Relaxed structures: MnZn2O3

In MnZn2O3, one O atom in 18 (site 1 of 3) was replaced by F or Se. All runs used one cell of 36 atoms, in which the atoms and the lattice relaxed.

MnZn2O3 (Cc), spin-polarized, relaxed in r2SCAN:
{"group": "Cc", "cell": {"a": 5.645, "b": 9.796, "c": 5.6, "beta": 109.13}, "sites": [["Mn", "4a", 0.4994, 0.0801, 0.503], ["O", "4a", 0.3683, 0.0904, 0.1207], ["O", "4a", 0.3705, 0.2531, 0.6262], ["O", "4a", 0.3831, 0.4185, 0.1272], ["Zn", "4a", 0.0002, 0.2468, 0.4994], ["Zn", "4a", 0.4987, 0.4152, 0.4998]]}

MnZn2O3 (started in Cc), spin-polarized, relaxed in PBEsol (doubtful: it relaxed to a cell whose proportions differ from the given one's by over 8%):
36
Lattice="-0.974 -4.8786 -5.2442 -0.9741 4.879 -5.2446 7.459 0.0002 -5.1943" pbc="T T T"
Zn 4.575 -0.847 -13.075
O 3.693 0.792 -12.426
Zn 3.689 -2.405 -10.463
Zn 3.656 0.848 -10.461
Zn 6.467 -4.031 -10.444
Mn 0.851 -0.718 -10.443
Mn 6.473 -0.718 -10.409
O 5.543 -2.423 -9.8
O 2.775 -0.791 -9.812
O -0.109 0.897 -9.816
O 5.513 0.897 -9.783
O 2.731 2.455 -9.817
O 5.586 4.088 -9.795
Zn -0.041 -2.473 -7.866
Mn 2.744 -4.161 -7.813
Zn 5.581 -2.473 -7.833
Zn 2.738 -0.847 -7.847
Mn -0.067 0.718 -7.83
Mn 5.555 0.718 -7.796
Zn 2.77 2.406 -7.85
O 1.813 -2.455 -7.203
O -1.028 -0.896 -7.202
O 4.594 -0.896 -7.168
O 1.856 0.792 -7.198
O -0.998 2.424 -7.22
O 4.624 2.424 -7.186
O 1.783 3.983 -7.185
Zn -0.959 2.474 -5.253
Zn 1.852 -2.405 -5.236
Mn 4.636 -0.718 -5.182
Zn 1.819 0.847 -5.233
O 0.938 -0.791 -4.584
O 3.676 0.897 -4.555
O 0.894 2.455 -4.589
Zn 0.901 -0.847 -2.619
O 0.019 0.791 -1.97

F substituting for O (site 1 of 3) in MnZn2O3 (Cc), 1 in 18, spin-polarized, relaxed in r2SCAN:
36
Lattice="-0.9692 -4.9191 -5.3241 -0.9702 4.9219 -5.3265 7.544 0.0006 -5.2965" pbc="T T T"
Zn 4.67 -0.824 -13.291
O 3.764 0.807 -12.618
Zn 6.555 -4.084 -10.63
Zn 3.748 -2.436 -10.646
Mn 0.879 -0.783 -10.63
Mn 6.548 -0.793 -10.595
Zn 3.735 0.834 -10.641
Zn 6.56 2.492 -10.618
O 2.825 -0.802 -9.973
O -0.075 0.891 -10.004
O 5.596 0.887 -9.986
O 2.76 2.429 -9.975
O 5.598 -2.49 -9.948
O 5.67 4.121 -9.944
Zn 2.885 -0.997 -8.051
Zn 2.9 2.594 -8.051
Zn -0.051 -2.48 -7.972
Zn 5.645 -2.494 -7.968
Mn -0.16 0.795 -8.014
Mn 5.649 0.791 -7.968
Mn 2.802 -4.131 -7.947
O 1.822 -2.431 -7.304
O -1.004 -0.876 -7.329
O 4.673 -0.876 -7.325
F 1.918 0.811 -7.291
O -1.006 2.486 -7.308
O 4.68 2.482 -7.298
O 1.816 4.033 -7.335
Zn 1.865 -2.43 -5.32
Mn 4.712 -0.789 -5.301
Zn 1.854 0.838 -5.112
O 3.737 0.883 -4.667
O 0.955 -0.811 -4.643
O 0.886 2.446 -4.645
Zn 0.908 -0.838 -2.649
O 0.034 0.806 -1.984

F substituting for O (site 1 of 3) in MnZn2O3 (Cc), 1 in 18, spin-polarized, relaxed in PBEsol (doubtful: it relaxed to a cell whose proportions differ from the given one's by over 8%):
36
Lattice="-0.9826 -4.898 -5.2727 -0.9818 4.9037 -5.278 7.5023 0.0035 -5.2215" pbc="T T T"
Zn 4.608 -0.831 -13.145
O 3.704 0.805 -12.496
Zn 6.489 -4.046 -10.507
Zn 3.715 -2.42 -10.532
Mn 0.844 -0.724 -10.511
Zn 3.679 0.848 -10.527
Mn 6.492 -0.732 -10.45
O 2.776 -0.792 -9.878
O -0.114 0.903 -9.888
O 2.733 2.457 -9.884
O 5.563 -2.437 -9.844
O 5.535 0.902 -9.848
O 5.619 4.111 -9.843
Zn 2.844 -1.008 -7.962
Zn 2.882 2.595 -7.962
Mn 2.769 -4.166 -7.854
Zn -0.065 -2.471 -7.897
Zn 5.609 -2.48 -7.872
Mn -0.204 0.738 -7.935
Mn 5.609 0.735 -7.866
O -1.011 2.442 -7.256
O 1.804 -2.464 -7.239
O -1.031 -0.887 -7.223
O 4.623 -0.876 -7.208
F 1.895 0.808 -7.225
O 4.661 2.435 -7.227
O 1.775 4.012 -7.232
Zn 1.854 -2.415 -5.265
Zn -0.982 2.484 -5.278
Mn 4.684 -0.739 -5.216
Zn 1.828 0.854 -5.065
O 0.933 -0.8 -4.614
O 3.708 0.891 -4.59
O 0.885 2.477 -4.613
Zn 0.888 -0.848 -2.628
O 0.019 0.8 -1.979

Se substituting for O (site 1 of 3) in MnZn2O3 (Cc), 1 in 18, spin-polarized, relaxed in r2SCAN:
36
Lattice="-0.9642 -4.959 -5.3685 -0.9674 4.954 -5.3633 7.5828 -0.0052 -5.3494" pbc="T T T"
Zn 4.702 -0.834 -13.439
O 3.857 0.799 -12.698
Zn 6.565 -4.129 -10.775
Zn 3.795 -2.496 -10.81
Mn 0.905 -0.803 -10.692
Zn 3.778 0.837 -10.71
O -0.104 0.894 -10.166
O 2.841 2.514 -10.157
O 5.648 -2.524 -10.062
O 2.898 -0.868 -10.146
O 5.652 0.875 -10.065
O 5.701 4.142 -10.05
Zn 2.931 -1.117 -8.192
Mn -0.432 0.796 -8.188
Zn 2.94 2.708 -8.192
Zn 5.684 -2.54 -8.079
Mn 2.892 -4.163 -7.968
Mn 5.643 0.787 -8.036
Zn -0.038 -2.491 -7.948
O 4.753 -0.943 -7.464
O 4.751 2.531 -7.415
O 1.855 4.14 -7.365
O 1.851 -2.534 -7.342
O -1.059 -0.919 -7.345
Se 1.863 0.8 -7.349
O -1.054 2.525 -7.311
Mn 4.743 -0.727 -5.454
Zn 1.891 -2.438 -5.349
Mn -0.946 -0.802 -5.321
Zn -0.956 2.494 -5.327
Zn 1.878 0.843 -4.989
O 0.973 -0.864 -4.553
O 3.83 0.897 -4.622
O 0.889 2.498 -4.559
Zn 0.93 -0.869 -2.58
O 0.005 0.802 -2.018

Se substituting for O (site 1 of 3) in MnZn2O3 (Cc), 1 in 18, spin-polarized, relaxed in PBEsol (doubtful: it relaxed to a cell whose proportions differ from the given one's by over 8%):
36
Lattice="-0.9669 -4.9334 -5.3146 -0.9644 4.9275 -5.3095 7.5506 -0.0008 -5.2901" pbc="T T T"
Zn 4.685 -0.819 -13.31
O 3.805 0.787 -12.569
Zn 6.514 -4.092 -10.661
Zn 3.785 -2.48 -10.711
Mn 0.883 -0.738 -10.552
Zn 3.735 0.849 -10.585
Mn 6.594 -0.752 -10.524
O 2.861 -0.865 -10.057
O -0.113 0.921 -10.051
O 2.841 2.558 -10.079
O 5.63 -2.47 -9.969
O 5.661 4.12 -9.968
O 5.605 0.876 -9.911
Zn 2.915 -1.141 -8.114
Mn -0.411 0.724 -8.12
Zn 2.952 2.722 -8.121
Zn 5.679 -2.56 -7.999
Mn 2.854 -4.206 -7.88
Zn -0.044 -2.482 -7.867
Mn 5.597 0.732 -7.905
O 4.735 -0.97 -7.372
O 4.759 2.501 -7.361
O 1.846 -2.562 -7.284
Se 1.867 0.801 -7.304
O -1.024 2.448 -7.253
O -1.05 -0.909 -7.227
O 1.826 4.107 -7.244
Mn 4.721 -0.65 -5.418
Zn 1.893 -2.398 -5.303
Zn -0.955 2.468 -5.272
Zn 1.864 0.864 -4.946
O 0.958 -0.841 -4.52
O 3.814 0.904 -4.548
O 0.889 2.522 -4.526
Zn 0.908 -0.886 -2.552
O -0.008 0.792 -2.014
